Relaxed structures: Pb2SSe

In Pb2SSe, one Se atom in 6 (site 2 of 2) was replaced by Cl or Sb. All runs used one cell of 24 atoms, in which the atoms and the lattice relaxed.

Pb2SSe (Pmmm), relaxed in r2SCAN+SOC (our DFT code):
{"group": "Pmmm", "cell": {"a": 4.284, "b": 6.07, "c": 12.866}, "sites": [["Pb", "1b", 0.5, 0, 0], ["Pb", "1g", 0, 0.5, 0.5], ["Pb", "2r", 0, 0.5, 0.1737], ["Pb", "2s", 0.5, 0, 0.3402], ["S", "1c", 0, 0, 0.5], ["S", "2t", 0.5, 0.5, 0.3374], ["Se", "1f", 0.5, 0.5, 0], ["Se", "2q", 0, 0, 0.1705]]}

Pb2SSe (Pmmm), relaxed in HSE06 (our DFT code):
{"group": "Pmmm", "cell": {"a": 4.289, "b": 6.079, "c": 12.881}, "sites": [["Pb", "1a", 0, 0, 0], ["Pb", "1h", 0.5, 0.5, 0.5], ["Pb", "2q", 0, 0, 0.3401], ["Pb", "2t", 0.5, 0.5, 0.1737], ["S", "1d", 0.5, 0, 0.5], ["S", "2r", 0, 0.5, 0.3373], ["Se", "1e", 0, 0.5, 0], ["Se", "2s", 0.5, 0, 0.1704]]}

Pb2SSe (Pmmm), relaxed in LDA (CP2K):
{"group": "Pmmm", "cell": {"a": 4.172, "b": 5.915, "c": 12.539}, "sites": [["Pb", "1a", 0, 0, 0], ["Pb", "1h", 0.5, 0.5, 0.5], ["Pb", "2q", 0, 0, 0.34], ["Pb", "2t", 0.5, 0.5, 0.1735], ["S", "1d", 0.5, 0, 0.5], ["S", "2r", 0, 0.5, 0.3371], ["Se", "1e", 0, 0.5, 0], ["Se", "2s", 0.5, 0, 0.1703]]}

Cl substituting for Se (site 2 of 2) in Pb2SSe (Pmmm), 1 in 6, relaxed in r2SCAN (our DFT code):
24
Lattice="-4.3459 6.0833 0 -4.3459 -6.0833 0 4.3459 0 12.7846" pbc="T T T"
Se -4.346 -3.042 0.027
Se -4.346 3.042 0.027
Pb -2.173 -2.966 2.219
Cl -6.519 0 2.176
Se -2.173 0 2.176
Pb -2.173 2.966 2.219
S -4.346 -3.042 4.328
S -4.346 3.042 4.328
Pb -4.298 0 4.427
Pb -0.048 0 4.427
S -2.173 0 6.35
Pb -2.173 -3.076 6.39
S 2.173 0 6.401
Pb -2.173 3.076 6.39
Pb -4.346 0 8.423
Pb 0 0 8.423
S 0 -3.042 8.494
S 0 3.042 8.494
Pb -2.173 -3.019 10.539
Pb -2.173 3.019 10.539
Se -2.173 0 10.596
Se 2.173 0 10.63
Pb 0.04 0 12.696
Pb 4.306 0 12.696

Cl substituting for Se (site 2 of 2) in Pb2SSe (Pmmm), 1 in 6, relaxed in PBEsol (our DFT code):
24
Lattice="-4.2917 6.0091 0 -4.2917 -6.0091 0 4.2917 0 12.6247" pbc="T T T"
Se -4.292 -3.005 0.016
Se -4.292 3.005 0.016
Se -2.146 0 2.144
Pb -2.146 -2.942 2.203
Cl -6.438 0 2.152
Pb -2.146 2.942 2.203
S -4.292 -3.005 4.261
S -4.292 3.005 4.261
Pb -4.251 0 4.364
Pb -0.04 0 4.364
Pb -2.146 -3.032 6.321
S -2.146 0 6.278
S 2.146 0 6.316
Pb -2.146 3.032 6.321
Pb -4.29 0 8.318
Pb -0.001 0 8.318
S 0 -3.005 8.377
S 0 3.005 8.377
Pb -2.146 -2.986 10.418
Pb -2.146 2.986 10.418
Se -2.146 0 10.462
Se 2.146 0 10.492
Pb 0.035 0 12.548
Pb 4.256 0 12.548

Cl substituting for Se (site 2 of 2) in Pb2SSe (Pmmm), 1 in 6, relaxed in r2SCAN+SOC (our DFT code):
24
Lattice="-4.3284 6.0782 0 -4.3284 -6.0782 0 4.3284 0 12.8016" pbc="T T T"
Se -4.328 -3.039 0.038
Se -4.328 3.039 0.038
Pb -2.164 -2.956 2.209
Cl -6.493 0 2.177
Se -2.164 0 2.184
Pb -2.164 2.956 2.209
S -4.328 -3.039 4.349
S -4.328 3.039 4.349
Pb -4.274 0 4.438
Pb -0.054 0 4.438
Pb -2.164 -3.084 6.386
S -2.164 0 6.356
S 2.164 0 6.419
Pb -2.164 3.084 6.386
Pb -4.328 0 8.436
Pb -0.001 0 8.436
S 0 -3.039 8.516
S 0 3.039 8.516
Pb -2.164 -3.012 10.54
Pb -2.164 3.012 10.54
Se -2.164 0 10.616
Se 2.164 0 10.642
Pb 0.042 0 12.702
Pb 4.286 0 12.702

Cl substituting for Se (site 2 of 2) in Pb2SSe (Pmmm), 1 in 6, relaxed in HSE06 (our DFT code):
24
Lattice="-4.2752 6.0836 0 -4.2752 -6.0836 0 4.2752 0 12.9769" pbc="T T T"
Se -4.275 -3.042 0.031
Se -4.275 3.042 0.031
Pb -2.138 -2.96 2.244
Cl -6.413 0 2.217
Se -2.138 0 2.213
Pb -2.138 2.96 2.244
S -4.275 -3.042 4.393
S -4.275 3.042 4.393
Pb -4.224 0 4.496
Pb -0.051 0 4.496
S -2.138 0 6.445
Pb -2.138 -3.078 6.482
S 2.138 0 6.499
Pb -2.138 3.078 6.482
S 0 -3.042 8.621
Pb -4.277 0 8.559
Pb 0.001 0 8.559
S 0 3.042 8.621
Pb -2.138 -3.019 10.694
Pb -2.138 3.019 10.694
Se -2.138 0 10.756
Se 2.138 0 10.789
Pb 0.041 0 12.883
Pb 4.235 0 12.883

Cl substituting for Se (site 2 of 2) in Pb2SSe (Pmmm), 1 in 6, relaxed in LDA (CP2K):
24
Lattice="-4.2241 5.9143 0 -4.2241 -5.9143 0 4.2241 0 12.4297" pbc="T T T"
Se -4.224 -2.957 0.019
Se -4.224 2.957 0.019
Cl -6.336 0 2.118
Se -2.112 0 2.11
Pb -2.112 -2.901 2.166
Pb -2.112 2.901 2.166
S -4.224 -2.957 4.196
S -4.224 2.957 4.196
Pb -4.188 0 4.288
Pb -0.036 0 4.288
Pb -2.112 -2.982 6.219
S -2.112 0 6.179
S 2.112 0 6.219
Pb -2.112 2.982 6.219
Pb -4.223 0 8.191
Pb -0.001 0 8.191
S 0 -2.957 8.25
S 0 2.957 8.25
Pb -2.112 -2.94 10.26
Se -2.112 0 10.3
Se 2.112 0 10.334
Pb -2.112 2.94 10.26
Pb 0.032 0 12.358
Pb 4.192 0 12.358

Sb substituting for Se (site 2 of 2) in Pb2SSe (Pmmm), 1 in 6, relaxed in r2SCAN (our DFT code):
24
Lattice="-4.299 6.0644 0 -4.299 -6.0644 0 4.299 0 13.0241" pbc="T T T"
Sb -6.448 0 2.176
Se -2.149 0 2.209
Pb -2.149 -2.986 2.363
Pb -2.149 2.986 2.363
S -4.299 -3.032 4.334
S -4.299 3.032 4.334
Pb -4.31 0 4.473
Pb 0.011 0 4.473
S -6.448 0 6.497
Pb -2.149 -3.023 6.596
S -2.149 0 6.562
Pb -2.149 3.023 6.596
S 0 -3.032 8.559
Pb -4.294 0 8.599
Pb -0.005 0 8.599
S 0 3.032 8.559
Se 2.149 0 10.706
Pb -2.149 -3.033 10.838
Se -2.149 0 10.776
Pb -2.149 3.033 10.838
Se 0 -3.032 12.954
Pb 0.018 0 12.99
Pb 4.281 0 12.99
Se 0 3.032 12.954

Sb substituting for Se (site 2 of 2) in Pb2SSe (Pmmm), 1 in 6, relaxed in PBEsol (our DFT code):
24
Lattice="-4.2479 5.994 0 -4.2479 -5.994 0 4.2479 0 12.8224" pbc="T T T"
Sb -6.372 0 2.162
Se -2.124 0 2.19
Pb -2.124 -2.95 2.251
Pb -2.124 2.95 2.251
S -4.248 -2.997 4.32
S -4.248 2.997 4.32
Pb -4.247 0 4.404
Pb -0.001 0 4.404
Pb -2.124 -2.994 6.429
S 2.124 0 6.416
Pb -2.124 2.994 6.429
S -2.124 0 6.475
S 0 -2.997 8.485
Pb -4.243 0 8.46
Pb -0.005 0 8.46
S 0 2.997 8.485
Pb -2.124 -2.997 10.602
Se -2.124 0 10.629
Se 2.124 0 10.568
Pb -2.124 2.997 10.602
Se 0 -2.997 12.805
Pb 0.023 0 12.781
Pb 4.225 0 12.781
Se 0 2.997 12.805

Sb substituting for Se (site 2 of 2) in Pb2SSe (Pmmm), 1 in 6, relaxed in r2SCAN+SOC (our DFT code):
24
Lattice="-4.2852 6.0467 0 -4.2852 -6.0467 0 4.2852 0 13.1267" pbc="T T T"
Pb -4.253 0 0.008
Pb -0.032 0 0.008
Sb -6.428 0 2.161
Se -2.143 0 2.186
Pb -2.143 -2.974 2.448
Pb -2.143 2.974 2.448
S -4.285 -3.023 4.322
S -4.285 3.023 4.322
Pb -4.311 0 4.56
Pb 0.026 0 4.56
S -6.428 0 6.491
S -2.143 0 6.555
Pb -2.143 -3.006 6.699
Pb -2.143 3.006 6.699
S 0 -3.023 8.57
S 0 3.023 8.57
Pb -4.273 0 8.707
Pb -0.012 0 8.707
Se 2.143 0 10.739
Se -2.143 0 10.808
Pb -2.143 -3.023 10.974
Pb -2.143 3.023 10.974
Se 0 -3.023 13.002
Se 0 3.023 13.002

Sb substituting for Se (site 2 of 2) in Pb2SSe (Pmmm), 1 in 6, relaxed in HSE06 (our DFT code):
24
Lattice="-4.2988 6.0468 0 -4.2988 -6.0468 0 4.2988 0 13.019" pbc="T T T"
Sb -6.448 0 2.174
Se -2.149 0 2.203
Pb -2.149 -2.973 2.361
Pb -2.149 2.973 2.361
S -4.299 -3.023 4.32
S -4.299 3.023 4.32
Pb -4.32 0 4.481
Pb 0.021 0 4.481
S -6.448 0 6.491
Pb -2.149 -3.005 6.593
S -2.149 0 6.564
Pb -2.149 3.005 6.593
S 0 -3.023 8.548
S 0 3.023 8.548
Pb -4.295 0 8.601
Pb -0.004 0 8.601
Se 2.149 0 10.711
Pb -2.149 -3.029 10.832
Se -2.149 0 10.775
Pb -2.149 3.029 10.832
Se 0 -3.023 12.946
Se 0 3.023 12.946
Pb 0.011 0 12.99
Pb 4.287 0 12.99

Sb substituting for Se (site 2 of 2) in Pb2SSe (Pmmm), 1 in 6, relaxed in LDA (CP2K):
24
Lattice="-4.1613 5.9257 0 -4.1613 -5.9257 0 4.1613 0 12.6208" pbc="T T T"
Sb -6.242 0 2.123
Se -2.081 0 2.145
Pb -2.081 -2.929 2.234
Pb -2.081 2.929 2.234
S -4.161 -2.963 4.244
S -4.161 2.963 4.244
Pb -4.155 0 4.31
Pb -0.006 0 4.31
Pb -2.081 -2.964 6.341
S -6.242 0 6.307
Pb -2.081 2.964 6.341
S -2.081 0 6.359
S 0 -2.963 8.338
Pb -4.159 0 8.329
Pb -0.002 0 8.329
S 0 2.963 8.338
Se 2.081 0 10.399
Pb -2.081 -2.96 10.461
Se -2.081 0 10.456
Pb -2.081 2.96 10.461
Se 0 -2.963 12.588
Pb 0.021 0 12.606
Pb 4.14 0 12.606
Se 0 2.963 12.588
